Relaxed structures: Nb5C2N3

Biaxial strain was applied to Nb5C2N3 in the (10-10) plane. Positive strain is tensile. Indices refer to the conventional cell of the ordered crystal (R-3m). On the cubic axes of the simpler crystal in which C and N aren't told apart, (10-10) is of the type {211}. The atoms and the rest of the lattice relaxed, so that the only stress is the imposed one.

Nb5C2N3 (R-3m), +2% biaxial strain in the (10-10) plane, relaxed in PBE:
{"group": "C2/m", "cell": {"a": 5.358, "b": 3.201, "c": 13.336, "beta": 98.19}, "sites": [["C", "4i", 0.0984, 0.5, 0.7994], ["N", "2a", 0, 0, 0], ["N", "4i", 0.1983, 0, 0.5998], ["Nb", "2d", 0, 0.5, 0.5], ["Nb", "4i", 0.0992, 0, 0.294], ["Nb", "4i", 0.2041, 0.5, 0.1066]]}

Nb5C2N3 (R-3m), +3% biaxial strain in the (10-10) plane, relaxed in PBE:
{"group": "C2/m", "cell": {"a": 5.322, "b": 3.232, "c": 13.467, "beta": 98.22}, "sites": [["C", "4i", 0.0978, 0.5, 0.7995], ["N", "2a", 0, 0, 0], ["N", "4i", 0.1977, 0, 0.5999], ["Nb", "2d", 0, 0.5, 0.5], ["Nb", "4i", 0.099, 0, 0.2934], ["Nb", "4i", 0.2055, 0.5, 0.107]]}

Nb5C2N3 (R-3m), +3% biaxial strain in the (10-10) plane, other dimensions held, relaxed in PBE:
{"group": "C2/m", "cell": {"a": 5.436, "b": 3.232, "c": 13.452, "beta": 97.74}, "sites": [["C", "4i", 0.0986, 0.5, 0.7995], ["N", "2a", 0, 0, 0], ["N", "4i", 0.1985, 0, 0.5995], ["Nb", "2d", 0, 0.5, 0.5], ["Nb", "4i", 0.0965, 0, 0.2931], ["Nb", "4i", 0.2062, 0.5, 0.1073]]}
